Relaxed structures: NbMnRu2

In NbMnRu2, one Mn atom in 8 was replaced by Ti or Re. All runs used one cell of 32 atoms, in which the atoms and the lattice relaxed.

NbMnRu2 (P4/mmm), spin-polarized, relaxed in PBEsol:
{"group": "P4/mmm", "cell": {"a": 4.232, "c": 3.181}, "sites": [["Mn", "1c", 0.5, 0.5, 0], ["Nb", "1a", 0, 0, 0], ["Ru", "2e", 0, 0.5, 0.5]]}

Ti substituting for Mn in NbMnRu2 (P4/mmm), 1 in 8, spin-polarized, relaxed in PBEsol:
{"group": "I4/mmm", "cell": {"a": 8.526, "c": 12.624}, "sites": [["Mn", "2a", 0, 0, 0], ["Mn", "4c", 0, 0.5, 0], ["Mn", "4d", 0, 0.5, 0.25], ["Mn", "4e", 0, 0, 0.2524], ["Nb", "8f", 0.25, 0.25, 0.25], ["Nb", "8h", 0.2437, 0.2437, 0], ["Ru", "16n", 0, 0.2493, 0.1269], ["Ru", "16n", 0, 0.2509, 0.3778], ["Ti", "2b", 0, 0, 0.5]]}

Re substituting for Mn in NbMnRu2 (P4/mmm), 1 in 8, spin-polarized, relaxed in PBEsol:
{"group": "I4/mmm", "cell": {"a": 8.377, "c": 13.037}, "sites": [["Mn", "2b", 0, 0, 0.5], ["Mn", "4c", 0, 0.5, 0], ["Mn", "4d", 0, 0.5, 0.25], ["Mn", "4e", 0, 0, 0.2543], ["Nb", "8f", 0.25, 0.25, 0.25], ["Nb", "8h", 0.2438, 0.2438, 0], ["Re", "2a", 0, 0, 0], ["Ru", "16n", 0, 0.2507, 0.1302], ["Ru", "16n", 0, 0.2514, 0.3769]]}
